Cubic Gd2Zr2O7 from first principles

The starting structure is Materials Project mp-757233.

Method
VASP relaxed the atoms and the lattice in PBE+U, with PBE PAW potentials (O, Zr_sv, Gd), a 520 eV cutoff, Gaussian smearing of 0.05 eV, U = 6 eV on Gd f and 4×4×4 k-points along the computed cell's own vectors. The spins are collinear and spin–orbit coupling is left out, so no moment has an orbital part. An atom's moment is the part within a sphere round it, so the atoms' moments needn't add up to the cell's. In a test, a search of spin orders like the one below ended with antiparallel spins for three in four known antiferromagnets, and with parallel ones for seven in eight ferromagnets.

Computing times, on virtual CPUs of a shared server
Method | k-points | Work | Runs | Total CPU time
PBE+U (VASP) | 4×4×4 | 1 cell of 22 atoms, relaxed | 4 | 2.4 h
A total includes any relaxation, mostly from another method's geometry, and further runs for band edges, spin states, other properties or references, whose cells and meshes can differ.

The PBE+U formation energy is against the pure elements, each relaxed by the same method. It includes the fitted corrections of Wang et al. (2021) that the Materials Project uses: −0.687 eV for each O. In a test on known compounds, such values lay typically 0.05 eV per atom from measured enthalpies, and over 0.18 in one case of ten. It doesn't show whether the crystal is stable against other compounds.

Structure
The crystal is cubic (Fd-3m). Its 22-atom cell in extended XYZ format, in Å:
22
Lattice="0 5.3217 5.3217 5.3217 0 5.3217 5.3217 5.3217 0" pbc="T T T"
O 7.983 7.983 10.243
O 5.322 7.582 5.322
O 0 0 0
O 7.582 5.322 5.322
O 5.322 5.322 7.582
O 3.061 5.322 5.322
O 7.983 10.243 7.983
O 5.322 3.061 5.322
O 7.983 7.983 5.722
O 10.243 7.983 7.983
O 5.722 7.983 7.983
O 2.661 2.661 2.661
O 7.983 5.722 7.983
O 5.322 5.322 3.061
Zr 6.652 3.991 3.991
Zr 3.991 6.652 3.991
Zr 3.991 3.991 6.652
Zr 6.652 6.652 6.652
Gd 3.991 1.33 3.991
Gd 1.33 1.33 1.33
Gd 1.33 3.991 3.991
Gd 3.991 3.991 1.33

Spin moments in μB, in the same order of atoms:
PBE+U: −0.01 −0.01 −0.03 −0.01 −0.01 −0.01 −0.01 −0.01 −0.01 −0.01 −0.01 −0.03 −0.01 −0.01 0.00 0.00 0.00 0.00 6.84 6.84 6.84 6.84

Results
Net spin moment of the 22-atom cell: PBE+U gives 28.00 μB
Formation energy: PBE+U gives −3.905 eV/atom
Volume: PBE+U gives 13.70 Å³ per atom

In PBE+U the state given has parallel spins, and a gap at the computed k-points. Its spins started with sizes of 7 μB on Gd. The crystal was first relaxed from a start with parallel spins, and two other patterns of signs were then tried at that geometry. The first state is the one given. The nearest other had antiparallel spins that cancel, and lay within 1 meV per atom of Gd of it, above or below. So small a difference leaves the true order open. The relaxation kept the symmetry of the atoms and their starting spins. Any distortions of under 0.02 Å were then averaged out.

Experiment
The measured lattice constant a is 10.53 Å (Tabeshfar et al., 2021; the middle of 3 reports), while PBE+U gives 10.643 Å.